Relaxed structures: NaNpCO5

Films of NaNpCO5 with (100) faces were cut to different thicknesses. Each has the bulk's composition, and bare surfaces. The in-plane lattice was held at the bulk's, and all atoms relaxed.

The (100) surface of NaNpCO5 (Pmn21), 4.9 Å film, spin-polarized, relaxed in r2SCAN:
16
Lattice="4.3839 0 0 0 10.6072 0 0 0 17.7133" pbc="T T F"
O 0.079 6.481 5.291
Np 4.365 4.823 5.927
O 4.285 3.085 6.443
O 2.255 5.25 6.826
C 1.715 5.859 7.873
O 0.502 5.46 8.115
Na 0.074 2.059 8.462
O 2.263 6.758 8.528
O 2.121 1.454 9.185
Na 4.31 7.362 9.252
O 3.882 0.156 9.599
C 2.669 0.555 9.84
O 2.128 10.554 10.887
O 0.099 8.389 11.27
Np 0.019 10.127 11.787
O 4.305 1.177 12.422

The (100) surface of NaNpCO5 (Pmn21), 9.7 Å film, spin-polarized, relaxed in PBEsol:
32
Lattice="4.3333 0 0 0 10.902 0 0 0 22.578" pbc="T T F"
O 2.699 3.898 6.289
Np 2.894 5.523 7.08
Na 1.465 2.189 7.381
O 3.059 7.225 7.695
O 3.506 1.492 7.887
O 0.839 5.09 8.09
O 0.925 0.296 8.548
C 4.007 0.635 8.646
O 3.358 4.75 9.275
C 0.303 4.94 9.278
Na 3.427 8.449 9.574
O 3.393 0.036 9.652
O 0.911 5.008 10.378
O 1.272 8.993 10.361
Np 1.254 10.746 10.831
O 1.145 1.588 11.24
O 3.188 7.039 11.338
Np 3.079 5.295 11.747
O 3.061 3.542 12.217
O 3.422 10.459 12.2
O 0.94 5.487 12.926
Na 0.906 2.998 13.004
O 0.975 10.201 13.303
C 4.03 10.391 13.3
C 0.326 6.086 13.932
O 3.408 5.747 14.03
O 3.495 10.541 14.488
O 0.828 6.943 14.691
O 1.274 1.774 14.884
Na 2.869 7.64 15.197
Np 1.439 0.072 15.498
O 1.634 9.349 16.289
